Relaxed structures: In2Al4PSb5

One point defect at a time was put into In2Al4PSb5: Al vacancy (site 4 of 4); In-on-Al antisite (site 4 of 4); In-on-Sb antisite (site 3 of 5). The perfect cell has 24 atoms. Its lattice was held, and the atoms relaxed.

In2Al4PSb5 (P1), relaxed in PBEsol:
24
Lattice="-2.5158 4.3672 7.1279 2.5158 4.3672 -7.1279 -11.2961 -2.1836 0.0088" pbc="T T T"
Al -8.718 2.183 -7.065
Sb -6.231 2.186 -6.165
Al -6.12 2.185 -3.484
In -2.649 4.366 -3.475
P -3.857 2.183 -2.722
Sb -7.467 4.369 -2.69
Sb 0.056 4.366 -2.616
In -3.792 2.182 -0.168
In -3.792 6.549 -0.168
Al -7.603 0.002 -0.035
Al -7.603 4.369 -0.035
Al -11.234 2.183 0.062
Sb -5.139 -0.002 0.856
Sb -1.198 2.183 0.889
Sb -5.139 4.366 0.856
Sb -1.198 6.55 0.889
Sb -8.747 2.186 0.963
Al -12.529 -0.001 3.565
Al -8.636 2.185 3.644
Al -12.529 4.367 3.565
In -5.165 4.366 3.653
P -6.373 2.183 4.406
Sb -9.983 4.369 4.438
Sb -2.46 4.366 4.512

A neutral Al vacancy (site 4 of 4) in In2Al4PSb5 (P1), 24-atom cell, relaxed in PBEsol:
23
Lattice="-2.5158 4.3672 7.1279 2.5158 4.3672 -7.1279 -11.2961 -2.1836 0.0088" pbc="T T T"
Al -8.627 2.183 -7.058
Sb -6.223 2.189 -5.869
Al -9.969 4.356 -3.543
In -2.7 4.281 -3.428
Sb -7.379 0.154 -2.763
P -4.066 2.179 -2.811
Sb -7.394 4.231 -2.748
Sb 0.054 4.354 -2.628
In -3.776 2.186 -0.305
In -3.814 6.555 -0.195
Al -7.648 -0.053 -0.074
Al -7.642 4.423 -0.058
Al -11.233 2.177 0.052
Sb -5.164 0.033 0.875
Sb -1.198 2.162 0.896
Sb -5.157 4.341 0.881
Sb -1.2 6.563 0.882
Sb -8.723 2.182 0.958
Al -12.465 4.369 3.575
Al -8.653 2.187 3.664
In -5.189 4.453 3.71
P -6.359 2.185 4.381
Sb -2.43 4.37 4.513

A neutral In-on-Al antisite (site 4 of 4) in In2Al4PSb5 (P1), 24-atom cell, relaxed in PBEsol:
24
Lattice="-2.5158 4.3672 7.1279 2.5158 4.3672 -7.1279 -11.2961 -2.1836 0.0088" pbc="T T T"
Al -8.743 2.18 -7.09
In -6.145 2.186 -3.486
In -2.612 4.378 -3.472
P -3.736 2.187 -2.676
Sb -7.517 4.457 -2.66
Sb 0.081 4.374 -2.611
In -3.799 6.549 -0.171
In -3.764 2.182 -0.139
Al -7.601 0.009 -0.033
Al -7.598 4.361 -0.03
Al -11.233 2.186 0.065
Sb -5.138 0.001 0.858
Sb -1.178 2.184 0.907
Sb -5.139 4.363 0.854
Sb -1.206 6.549 0.885
Sb -8.762 6.551 0.86
Sb -8.749 2.186 0.965
Al -1.266 6.536 3.549
Al -12.536 0.014 3.571
Al -8.623 2.185 3.641
In -5.162 4.355 3.646
P -6.368 2.178 4.405
Sb -10.046 4.282 4.46
Sb -2.486 4.359 4.498

A neutral In-on-Al antisite (site 4 of 4) in In2Al4PSb5 (P1), 24-atom cell, relaxed in r2SCAN:
24
Lattice="-2.5274 4.3829 7.1566 2.5274 4.3829 -7.1566 -11.3478 -2.1915 0.009" pbc="T T T"
Al -8.781 2.189 -7.122
In -6.177 2.193 -3.505
In -2.628 4.395 -3.487
P -3.758 2.195 -2.685
Sb -7.553 4.472 -2.665
Sb 0.081 4.39 -2.624
In -3.812 6.573 -0.168
In -3.777 2.191 -0.136
Al -7.63 0.007 -0.029
Al -7.628 4.378 -0.027
Al -11.282 2.193 0.061
Sb -5.16 0.001 0.861
Sb -1.176 2.192 0.914
Sb -5.162 4.38 0.857
Sb -8.804 6.575 0.856
Sb -1.203 6.572 0.892
Sb -8.789 2.194 0.963
Al -12.59 0.014 3.588
Al -1.269 6.56 3.566
Al -8.673 2.192 3.652
In -5.188 4.369 3.661
P -6.413 2.187 4.423
Sb -10.095 4.297 4.484
Sb -2.498 4.374 4.513

A neutral In-on-Sb antisite (site 3 of 5) in In2Al4PSb5 (P1), 24-atom cell, relaxed in PBEsol:
24
Lattice="-2.5158 4.3672 7.1279 2.5158 4.3672 -7.1279 -11.2961 -2.1836 0.0088" pbc="T T T"
In -6.269 2.194 -6.073
Al -9.978 4.342 -3.6
Al -5.987 2.184 -3.436
In -2.651 4.362 -3.44
Sb -7.447 4.35 -2.71
P -3.795 2.182 -2.59
Sb 0.07 4.366 -2.632
Al -7.647 0.034 -0.055
Al -7.661 4.351 -0.06
In -3.828 6.552 -0.149
Al -11.278 2.18 0.047
In -3.77 2.191 -0.048
Sb -1.206 6.584 0.831
Sb -5.203 -0.003 0.885
Sb -1.141 2.124 0.867
Sb -5.221 4.378 0.868
Sb -8.796 2.19 0.988
Al -12.517 4.385 3.507
Al -8.632 2.19 3.671
In -5.183 4.374 3.662
P -6.374 2.186 4.426
Sb -9.978 4.392 4.413
Sb -2.451 4.36 4.386
Al -13.68 2.161 7.047

A neutral In-on-Sb antisite (site 3 of 5) in In2Al4PSb5 (P1), 24-atom cell, relaxed in r2SCAN:
24
Lattice="-2.5274 4.3829 7.1566 2.5274 4.3829 -7.1566 -11.3478 -2.1915 0.009" pbc="T T T"
In -6.31 2.196 -6.121
Al -10.028 4.364 -3.607
Al -6.031 2.193 -3.465
In -2.666 4.378 -3.458
Sb -7.489 4.369 -2.71
P -3.833 2.19 -2.616
Sb 0.069 4.382 -2.645
In -3.835 6.573 -0.152
In -3.778 2.2 -0.062
Al -7.669 4.352 -0.052
Al -7.655 0.04 -0.045
Al -11.32 2.191 0.042
Sb -1.206 6.599 0.845
Sb -5.207 0 0.886
Sb -1.147 2.149 0.878
Sb -5.228 4.392 0.87
Sb -8.834 2.195 0.986
Al -12.576 4.396 3.532
Al -8.682 2.196 3.68
In -5.207 4.389 3.674
P -6.42 2.194 4.439
Sb -10.028 4.403 4.443
Sb -2.469 4.377 4.421
Al -13.765 2.175 7.089
